InAsS4 (Cmmm)

InAsS4 was derived from InVS4 (Cmmm; itself made from SnO2 by substitution) by replacing V by As.

PBE: plane-wave DFT (VASP), gave the structure
MACE-MPA-0: machine-learned potential, relaxed for itself
r2SCAN: meta-GGA DFT (VASP), at the PBE geometry

Computing times, on virtual CPUs of a shared server
Method | k-points | One run
PBE (VASP) | 7×7×11 | 3 min on 1 CPU
r2SCAN (VASP) | 7×7×11 | 5.3 min on 2 CPUs
MACE-MPA-0 | n/a | under 1 s on 1 CPU
One run is the wall time to compute the 6-atom cell from scratch, at fixed geometry with those k-points, plus any analysis of its bands, orbitals and charges, which differs between methods.

A machine-learned potential finds that this structure, once disturbed, distorts and gains at least 215 meV per atom. The density of states is a broadened average over interpolated bands, and can be 20% or more from the value at the Fermi level itself. The formation energy's elemental references include the S8 molecule.

The crystal is orthorhombic (Cmmm). Its primitive cell in fractional coordinates:
a, b, c = 5.994, 5.994, 3.801 Å; α, β, γ = 90°, 90°, 92.18°
S 0.2035 0.2035 0.5
S 0.7965 0.7965 0.5
S 0.6809 0.3191 0
S 0.3191 0.6809 0
As 0.5 0.5 0.5
In 0 0 0

Property | Method and value
Formation energy (eV/atom) | PBE gives 0.103, MACE-MPA-0 gives 0.096
Volume per atom (Å³) | PBE gives 22.74, MACE-MPA-0 gives 22.76
Density of states at E_F (states/eV per atom) | PBE gives 0.66, r2SCAN gives 0.54

It has no band gap in PBE, and the states at the Fermi level are mainly S p.

At 0 K, MACE-MPA-0 finds it unstable, with imaginary vibration at the zone centre (down to 89i cm⁻¹). In PBE it is unstable against its elements.